Relaxed structures: SnGeSb4Te8

Sheets with different numbers of (001) layers were taken from layered SnGeSb4Te8, stacked as in the bulk. Indices refer to the conventional cell of the ordered crystal (Pm). On the hexagonal axes of the simpler crystal in which Ge and Sn aren't told apart, (001) is of the type {0001}. Each sheet stands free in vacuum, and its atoms and in-plane lattice relaxed.

A sheet of SnGeSb4Te8 (Pm), 1 layer, relaxed in rVV10:
14
Lattice="7.5265 0 0 0 4.3419 0 0 0 24.3759" pbc="T T F"
Te 3.758 2.171 6.448
Te 0.005 0 6.454
Sb 5.009 0 8.16
Sb 1.246 2.171 8.177
Te 2.523 0 10.227
Te 6.272 2.171 10.214
Sb 7.52 0 12.224
Sb 3.76 2.171 12.268
Te 5.044 0 14.004
Te 1.236 2.171 13.981
Sn 2.522 0 16.391
Ge 6.255 2.171 16.437
Te 7.428 0 17.886
Te 3.87 2.171 17.96

A sheet of SnGeSb4Te8 (Pm), 2 layers, relaxed in rVV10:
28
Lattice="7.5792 0 0 0 4.3651 0 0 0 38.4638" pbc="T T F"
Te 3.78 2.183 6.446
Te 7.577 0 6.453
Sb 5.035 0 8.142
Sb 1.249 2.183 8.146
Te 2.537 0 10.198
Te 6.31 2.183 10.185
Sb 7.567 0 12.167
Sb 3.784 2.183 12.206
Te 5.08 0 13.936
Te 1.237 2.183 13.911
Sn 2.542 0 16.259
Ge 6.304 2.183 16.338
Te 7.5 0 17.782
Te 3.884 2.183 17.843
Te 5.07 0 20.646
Te 1.267 2.183 20.615
Sb 2.533 0 22.333
Sb 6.33 2.183 22.365
Te 0.03 0 24.395
Te 3.8 2.183 24.379
Sb 5.079 0 26.373
Sb 1.295 2.183 26.419
Te 2.575 0 28.139
Te 6.321 2.183 28.116
Sn 0.028 0 30.508
Ge 3.797 2.183 30.548
Te 4.97 0 31.99
Te 1.393 2.183 32.054
